Relaxed structures: GaAl3Sb4

In GaAl3Sb4, one Sb atom in 16 (next to 3 Al and 1 Ga) was replaced by As or Te. All runs used one cell of 32 atoms, in which the atoms and the lattice relaxed.

GaAl3Sb4 (Pmm2), relaxed in r2SCAN (our DFT code):
{"group": "Pmm2", "cell": {"a": 4.361, "b": 8.722, "c": 6.166}, "sites": [["Al", "1d", 0.5, 0.5, 0.4995], ["Al", "2g", 0, 0.2491, 0], ["Ga", "1c", 0.5, 0, 0.5004], ["Sb", "1a", 0, 0, 0.2521], ["Sb", "1b", 0, 0.5, 0.249], ["Sb", "2h", 0.5, 0.2491, 0.7495]]}

GaAl3Sb4 (Pmm2), relaxed in PBEsol (our DFT code):
{"group": "Pmm2", "cell": {"a": 4.346, "b": 8.692, "c": 6.146}, "sites": [["Al", "1d", 0.5, 0.5, 0.4997], ["Al", "2g", 0, 0.249, 0], ["Ga", "1c", 0.5, 0, 0.5002], ["Sb", "1a", 0, 0, 0.2525], ["Sb", "1b", 0, 0.5, 0.2489], ["Sb", "2h", 0.5, 0.2489, 0.7494]]}

GaAl3Sb4 (Pmm2), relaxed in SOGGA11 (VASP):
{"group": "Pmm2", "cell": {"a": 4.36, "b": 8.72, "c": 6.165}, "sites": [["Al", "1d", 0.5, 0.5, 0.4994], ["Al", "2g", 0, 0.2492, 0], ["Ga", "1c", 0.5, 0, 0.5005], ["Sb", "1a", 0, 0, 0.2516], ["Sb", "1b", 0, 0.5, 0.2489], ["Sb", "2h", 0.5, 0.2495, 0.7498]]}

GaAl3Sb4 (Pmm2), relaxed in r2SCAN+D3(BJ)-ATM (our DFT code):
{"group": "Pmm2", "cell": {"a": 4.343, "b": 8.686, "c": 6.141}, "sites": [["Al", "1d", 0.5, 0.5, 0.4995], ["Al", "2g", 0, 0.2491, 0], ["Ga", "1c", 0.5, 0, 0.5004], ["Sb", "1a", 0, 0, 0.2522], ["Sb", "1b", 0, 0.5, 0.2489], ["Sb", "2h", 0.5, 0.2491, 0.7495]]}

GaAl3Sb4 (Pmm2), relaxed in HSE06 (our DFT code):
{"group": "Pmm2", "cell": {"a": 4.358, "b": 8.715, "c": 6.162}, "sites": [["Al", "1d", 0.5, 0.5, 0.4996], ["Al", "2g", 0, 0.2494, 0], ["Ga", "1c", 0.5, 0, 0.5003], ["Sb", "1a", 0, 0, 0.2514], ["Sb", "1b", 0, 0.5, 0.2493], ["Sb", "2h", 0.5, 0.2494, 0.7497]]}

As substituting for Sb (next to 3 Al and 1 Ga) in GaAl3Sb4 (Pmm2), 1 in 16, relaxed in r2SCAN (our DFT code):
32
Lattice="-8.6776 -0.0007 -6.1352 8.6776 -0.0007 -6.1352 0 -8.6772 6.1341" pbc="T T T"
Ga -2.16 -0.015 -9.194
Sb -4.354 -0.019 -7.706
Sb 0.017 -0.021 -7.656
Sb 4.321 -0.021 -7.656
Sb 0.017 -4.318 -7.636
Al 0.01 -6.524 -6.149
Al -4.32 -2.165 -6.136
Al 0.126 -2.162 -6.048
Al 4.213 -2.162 -6.048
Sb -2.168 -6.518 -4.598
Sb 2.169 -6.481 -4.598
Sb -6.508 -2.161 -4.598
Sb -2.13 -2.164 -4.603
As 2.169 -2.163 -4.599
Sb 6.469 -2.164 -4.603
Al 2.169 -4.217 -3.155
Ga 2.169 -8.659 -3.068
Al -6.508 -4.357 -3.063
Al -2.177 -4.329 -3.052
Al 6.516 -4.329 -3.052
Ga 2.169 -0.108 -3.146
Ga -2.178 -0.015 -3.058
Sb 0.022 -4.322 -1.556
Sb 4.316 -4.322 -1.556
Sb 0.016 -0.019 -1.571
Sb -4.355 -4.317 -1.501
Al -4.349 -6.524 -0.014
Al 0.008 -6.508 -0.015
Al 4.331 -6.508 -0.015
Al -0.018 -2.164 -0.001
Sb 2.169 -6.55 1.534
Sb -2.17 -6.517 1.538

As substituting for Sb (next to 3 Al and 1 Ga) in GaAl3Sb4 (Pmm2), 1 in 16, relaxed in PBEsol (our DFT code):
32
Lattice="-8.6492 -0.0007 -6.1155 8.6492 -0.0007 -6.1155 0 -8.6489 6.1145" pbc="T T T"
Ga -2.153 -0.016 -9.164
Sb -4.341 -0.019 -7.684
Sb 0.017 -4.303 -7.61
Sb 0.017 -0.021 -7.633
Sb 4.308 -0.021 -7.633
Al 0.01 -6.504 -6.13
Al -4.306 -2.158 -6.116
Al 0.126 -2.154 -6.029
Al 4.199 -2.154 -6.029
Sb -2.161 -6.499 -4.581
Sb 2.162 -6.461 -4.582
Sb -6.487 -2.151 -4.582
Sb -2.122 -2.156 -4.589
As 2.162 -2.152 -4.581
Sb 6.447 -2.156 -4.589
Ga 2.162 -8.63 -3.057
Al -6.487 -4.344 -3.055
Al 2.162 -4.204 -3.146
Ga 2.162 -0.107 -3.135
Al -2.171 -4.315 -3.042
Al 6.495 -4.315 -3.042
Ga -2.172 -0.015 -3.048
Sb 0.024 -4.309 -1.552
Sb 4.301 -4.309 -1.552
Sb 0.016 -0.019 -1.568
Sb -4.341 -4.302 -1.495
Al -4.334 -6.504 -0.014
Al 0.007 -6.487 -0.015
Al 4.318 -6.487 -0.015
Al -0.018 -2.157 -0.001
Sb -2.164 -6.498 1.534
Sb 2.162 -6.532 1.53

As substituting for Sb (next to 3 Al and 1 Ga) in GaAl3Sb4 (Pmm2), 1 in 16, relaxed in SOGGA11 (VASP):
32
Lattice="-8.6752 -0.001 -6.1327 8.6752 -0.001 -6.1327 0 -8.6747 6.1312" pbc="T T T"
Ga -2.157 -0.017 -9.188
Sb -4.36 -0.021 -7.705
Sb 0.019 -4.309 -7.627
Sb 0.018 -0.027 -7.643
Sb 4.319 -0.027 -7.643
Al 0.012 -6.525 -6.151
Al -4.314 -2.165 -6.132
Al 0.144 -2.161 -6.034
Al 4.193 -2.161 -6.034
Sb -2.167 -6.512 -4.597
Sb 2.169 -6.47 -4.595
Sb -6.506 -2.165 -4.598
Sb -2.12 -2.167 -4.607
As 2.169 -2.169 -4.599
Sb 6.457 -2.167 -4.607
Al 2.169 -4.201 -3.167
Ga 2.169 -0.129 -3.158
Ga 2.169 -8.654 -3.068
Al -6.506 -4.364 -3.063
Ga -2.181 -0.016 -3.055
Al -2.18 -4.326 -3.046
Al 6.517 -4.326 -3.046
Sb 0.03 -4.319 -1.562
Sb 4.308 -4.319 -1.562
Sb 0.023 -0.02 -1.572
Sb -4.356 -4.308 -1.494
Al -4.35 -6.524 -0.018
Al 0.008 -6.501 -0.019
Al 4.329 -6.501 -0.019
Al -0.024 -2.164 0
Sb 2.169 -6.556 1.534
Sb -2.171 -6.511 1.536

As substituting for Sb (next to 3 Al and 1 Ga) in GaAl3Sb4 (Pmm2), 1 in 16, relaxed in r2SCAN+D3(BJ)-ATM (our DFT code):
32
Lattice="-8.6425 -0.0007 -6.1104 8.6425 -0.0007 -6.1104 0 -8.642 6.1093" pbc="T T T"
Ga -2.151 -0.015 -9.156
Sb -4.337 -0.019 -7.676
Sb 0.016 -4.3 -7.605
Sb 0.017 -0.021 -7.625
Sb 4.304 -0.021 -7.625
Al 0.01 -6.498 -6.124
Al -4.303 -2.156 -6.111
Al 0.126 -2.153 -6.023
Al 4.195 -2.153 -6.023
Sb -2.159 -6.492 -4.579
Sb 2.161 -6.454 -4.579
Sb -6.482 -2.152 -4.579
Sb -2.121 -2.156 -4.585
As 2.161 -2.154 -4.58
Sb 6.442 -2.156 -4.585
Ga 2.161 -8.623 -3.056
Al -6.482 -4.34 -3.051
Al 2.161 -4.199 -3.143
Ga 2.161 -0.108 -3.134
Al -2.169 -4.312 -3.039
Al 6.49 -4.312 -3.039
Ga -2.17 -0.015 -3.046
Sb 0.023 -4.305 -1.55
Sb 4.298 -4.305 -1.55
Sb 0.016 -0.019 -1.565
Sb -4.338 -4.299 -1.494
Al -4.331 -6.498 -0.014
Al 0.007 -6.481 -0.015
Al 4.314 -6.481 -0.015
Al -0.019 -2.155 -0.001
Sb -2.162 -6.491 1.532
Sb 2.161 -6.525 1.528

As substituting for Sb (next to 3 Al and 1 Ga) in GaAl3Sb4 (Pmm2), 1 in 16, relaxed in HSE06 (our DFT code):
32
Lattice="-8.6718 -0.0008 -6.1315 8.6718 -0.0008 -6.1315 0 -8.6713 6.1304" pbc="T T T"
Ga -2.159 -0.015 -9.188
Sb -4.351 -0.019 -7.696
Sb 0.017 -4.316 -7.635
Sb 0.017 -0.02 -7.647
Sb 4.319 -0.02 -7.647
Al 0.01 -6.518 -6.145
Al -4.318 -2.166 -6.133
Al 0.122 -2.164 -6.047
Al 4.214 -2.164 -6.047
Sb -2.167 -6.51 -4.596
Sb 2.168 -6.474 -4.597
Sb -6.504 -2.162 -4.597
Sb -2.13 -2.166 -4.601
As 2.168 -2.164 -4.597
Sb 6.466 -2.166 -4.601
Al 2.168 -4.218 -3.152
Ga 2.168 -8.654 -3.066
Al -6.504 -4.354 -3.063
Al -2.176 -4.327 -3.051
Al 6.512 -4.327 -3.051
Ga 2.168 -0.106 -3.142
Ga -2.177 -0.014 -3.056
Sb 0.022 -4.32 -1.557
Sb 4.314 -4.32 -1.557
Sb 0.015 -0.018 -1.564
Sb -4.353 -4.315 -1.503
Al -4.345 -6.517 -0.014
Al 0.008 -6.501 -0.015
Al 4.328 -6.501 -0.015
Al -0.018 -2.166 -0.001
Sb -2.169 -6.509 1.535
Sb 2.168 -6.542 1.532

Te substituting for Sb (next to 3 Al and 1 Ga) in GaAl3Sb4 (Pmm2), 1 in 16, relaxed in r2SCAN (our DFT code):
32
Lattice="-8.759 -0.0047 -6.1718 8.759 -0.0047 -6.1718 0 -8.749 6.1651" pbc="T T T"
Ga 2.19 -0.012 -9.263
Sb 0.007 -4.398 -7.718
Sb -4.348 -0.012 -7.712
Al -0.01 -6.584 -6.171
Al -4.376 -2.187 -6.167
Al -0.058 -2.197 -6.221
Al 4.437 -2.197 -6.221
Sb 2.19 -6.584 -4.651
Sb -2.195 -6.568 -4.631
Sb -6.569 -2.186 -4.632
Sb -2.188 -2.19 -4.617
Te 2.19 -2.205 -4.636
Sb 6.567 -2.19 -4.617
Ga -2.179 -8.753 -3.092
Al 2.19 -4.454 -3.055
Al -6.569 -4.373 -3.096
Al -2.194 -4.383 -3.088
Al 6.573 -4.383 -3.088
Sb 0.015 -8.748 -1.559
Sb 4.365 -8.748 -1.559
Sb -4.387 -4.394 -1.546
Sb -0.009 -4.369 -1.545
Sb 4.388 -4.369 -1.545
Sb -0.031 -0.007 -1.54
Al -4.369 -6.579 0.001
Al -0.004 -6.57 -0.008
Al 4.383 -6.57 -0.008
Al -0.003 -2.182 0.005
Sb -2.185 -6.563 1.541
Sb 2.19 -6.542 1.514
Ga -2.2 -8.748 3.08
Ga 2.19 -8.639 3.158

Te substituting for Sb (next to 3 Al and 1 Ga) in GaAl3Sb4 (Pmm2), 1 in 16, relaxed in PBEsol (our DFT code):
32
Lattice="-8.726 -0.0039 -6.1531 8.726 -0.0039 -6.1531 0 -8.718 6.1476" pbc="T T T"
Ga 2.182 -0.008 -9.236
Sb 0.01 -4.382 -7.692
Sb -4.332 -0.014 -7.692
Al -0.009 -6.561 -6.153
Al -0.055 -2.185 -6.199
Al 4.418 -2.185 -6.199
Al -4.359 -2.179 -6.147
Sb 2.182 -6.561 -4.637
Sb -2.186 -6.546 -4.615
Sb -6.545 -2.176 -4.616
Sb -2.179 -2.18 -4.6
Te 2.182 -2.185 -4.614
Sb 6.542 -2.18 -4.6
Ga -2.17 -8.721 -3.083
Al -6.545 -4.36 -3.088
Al -2.188 -4.366 -3.076
Al 6.551 -4.366 -3.076
Al 2.182 -4.433 -3.046
Sb 0.014 -8.715 -1.557
Sb 4.349 -8.715 -1.557
Sb -4.373 -4.379 -1.539
Sb -0.01 -4.352 -1.538
Sb 4.373 -4.352 -1.538
Sb -0.031 -0.01 -1.539
Al -4.354 -6.557 0
Al -0.005 -6.546 -0.009
Al 4.368 -6.546 -0.009
Al -0.004 -2.175 0.006
Sb -2.177 -6.542 1.538
Sb 2.182 -6.525 1.509
Ga -2.193 -8.717 3.07
Ga 2.182 -8.611 3.148

Te substituting for Sb (next to 3 Al and 1 Ga) in GaAl3Sb4 (Pmm2), 1 in 16, relaxed in SOGGA11 (VASP):
32
Lattice="-8.711 -0.0122 -6.1636 8.711 -0.0122 -6.1636 0 -8.7062 6.1463" pbc="T T T"
Ga -2.156 -0.019 -9.254
Sb 0.018 -4.389 -7.702
Sb -4.321 -0.031 -7.706
Al -0.011 -6.573 -6.178
Al -4.348 -2.196 -6.158
Al -0.032 -2.197 -6.2
Al 4.388 -2.197 -6.2
Sb 2.178 -6.549 -4.662
Sb -2.179 -6.543 -4.63
Sb -6.533 -2.182 -4.63
Sb -2.169 -2.188 -4.613
Te 2.178 -2.168 -4.615
Sb 6.525 -2.188 -4.613
Ga 2.178 -8.721 -3.119
Al -6.533 -4.37 -3.101
Al -2.19 -4.369 -3.077
Al 2.178 -4.415 -3.072
Al 6.545 -4.369 -3.077
Ga -2.2 -0.007 -3.091
Sb 0.02 -8.714 -1.564
Sb 4.336 -8.714 -1.564
Sb -4.374 -4.376 -1.539
Sb -0.007 -4.349 -1.549
Sb 4.362 -4.349 -1.549
Sb -0.034 -0.019 -1.543
Al -4.345 -6.561 -0.015
Al -0.011 -6.543 -0.023
Al 4.367 -6.543 -0.023
Al -0.007 -2.184 0.006
Sb -2.176 -6.531 1.533
Sb 2.178 -6.525 1.495
Ga 2.178 -8.611 3.137

Te substituting for Sb (next to 3 Al and 1 Ga) in GaAl3Sb4 (Pmm2), 1 in 16, relaxed in r2SCAN+D3(BJ)-ATM (our DFT code):
32
Lattice="-8.7191 -0.0033 -6.1478 8.7191 -0.0033 -6.1478 0 -8.7011 6.1431" pbc="T T T"
Ga 2.18 -0.008 -9.227
Sb 0.009 -4.372 -7.686
Sb -4.328 -0.011 -7.684
Al -0.056 -2.181 -6.194
Al 4.415 -2.181 -6.194
Al -0.01 -6.546 -6.146
Al -4.356 -2.173 -6.142
Sb -2.185 -6.531 -4.612
Sb 2.18 -6.545 -4.631
Sb -6.539 -2.172 -4.614
Sb -2.177 -2.177 -4.599
Te 2.18 -2.188 -4.618
Sb 6.537 -2.177 -4.599
Ga -2.168 -8.702 -3.079
Al -6.539 -4.35 -3.082
Al -2.185 -4.357 -3.073
Al 6.544 -4.357 -3.073
Al 2.18 -4.424 -3.041
Sb 0.015 -8.699 -1.553
Sb 4.345 -8.699 -1.553
Sb -4.368 -4.368 -1.538
Sb -0.009 -4.344 -1.537
Sb 4.368 -4.344 -1.537
Sb -0.032 -0.008 -1.537
Al -4.35 -6.543 0.002
Al -0.004 -6.534 -0.006
Al 4.363 -6.534 -0.006
Al -0.004 -2.17 0.006
Sb -2.175 -6.527 1.535
Sb 2.18 -6.509 1.508
Ga -2.192 -8.699 3.068
Ga 2.18 -8.593 3.148

Te substituting for Sb (next to 3 Al and 1 Ga) in GaAl3Sb4 (Pmm2), 1 in 16, relaxed in HSE06 (our DFT code):
32
Lattice="-8.7249 -0.0087 -6.1829 8.7249 -0.0087 -6.1829 0 -8.7161 6.1705" pbc="T T T"
Ga 2.181 -0.016 -9.284
Sb 0.008 -4.389 -7.733
Sb -4.331 -0.015 -7.714
Al -0.009 -6.562 -6.186
Al -4.358 -2.189 -6.178
Al -0.058 -2.198 -6.237
Al 4.42 -2.198 -6.237
Sb 2.181 -6.555 -4.665
Te 2.181 -2.21 -4.663
Sb -2.186 -6.548 -4.648
Sb -6.544 -2.188 -4.646
Sb -2.177 -2.186 -4.629
Sb 6.54 -2.186 -4.629
Ga -2.173 -8.726 -3.103
Al -6.544 -4.364 -3.104
Al -2.185 -4.372 -3.094
Al 2.181 -4.438 -3.062
Al 6.548 -4.372 -3.094
Sb 0.012 -8.717 -1.561
Sb 4.351 -8.717 -1.561
Sb -4.37 -4.38 -1.55
Sb -0.009 -4.354 -1.547
Sb 4.372 -4.354 -1.547
Sb -0.032 -0.006 -1.531
Al -4.353 -6.554 -0.003
Al -0.003 -6.545 -0.013
Al 4.366 -6.545 -0.013
Al -0.005 -2.18 0.005
Sb -2.177 -6.539 1.534
Sb 2.181 -6.516 1.509
Ga -2.189 -8.717 3.079
Ga 2.181 -8.616 3.153
